Cubic LiPtInGa from first principles

LiPtInGa was derived from MgPtAgGa (F-43m; itself made from MgPtZn2 by substitution) by replacing Mg by In, then replacing In by Li, then replacing Ag by In.

How was it computed?
GPAW relaxed the cell in PBEsol, with GPAW's PBE PAW data sets, plane waves to 550 eV, Gaussian smearing of 0.1 eV. A copy was also relaxed with the machine-learned potential PET-OMAD-S, TPSS (VASP) and LDA (VASP).

Computing times, on virtual CPUs of a shared server
Method | k-points | One run
PBEsol (GPAW) | 11×11×11 | 65 s on 2 CPUs
LDA (VASP) | 11×11×11 | not given
TPSS (VASP) | 11×11×11 | not given
PET-OMAD-S | n/a | under 1 s on 1 CPU
One run is the wall time to compute the 4-atom cell from scratch, at fixed geometry with those k-points, plus any analysis of its bands, orbitals and charges, which differs between methods.

The density of states is a broadened average over interpolated bands, and can be 20% or more from the value at the Fermi level itself. The Fermi velocity is from interpolated bands, which at times puts it 10 to 20% too low.

Where are the atoms?
data_LiPtInGa
_symmetry_space_group_name_H-M 'F-43m'
_symmetry_Int_Tables_number 216
_cell_length_a 6.327
_cell_length_b 6.327
_cell_length_c 6.327
_cell_angle_alpha 90
_cell_angle_beta 90
_cell_angle_gamma 90
loop_
_atom_site_label
_atom_site_fract_x
_atom_site_fract_y
_atom_site_fract_z
Li1 0 0 0.5
Ga1 0.25 0.25 0.25
In1 0.25 0.25 0.75
Pt1 0 0 0

What is known of its stability?
At 0 K, PBEsol finds no imaginary vibration at the zone centre.

What does the calculation predict?
Property | PBEsol | PET-OMAD-S | TPSS | LDA
Formation energy (eV/atom) | −0.552 | −0.539 | −0.510 | −0.576
Volume per atom (Å³) | 15.83 | 15.76 | 16.20 | 15.42
Bulk modulus (GPa) | 107 | 103 | n/a | n/a
Density of states at E_F (states/eV per atom) | 0.23 | n/a | 0.23 | 0.23
Shear modulus (GPa) | 27 | 18 | n/a | n/a
Debye temperature from elasticity (K) | 220 | 181 | n/a | n/a
Highest phonon at Γ (cm⁻¹) | 330 | 318 | n/a | n/a
Mean Fermi velocity (10⁵ m/s) | 10.9 | n/a | 11.0 | 10.9

It has no band gap in PBEsol.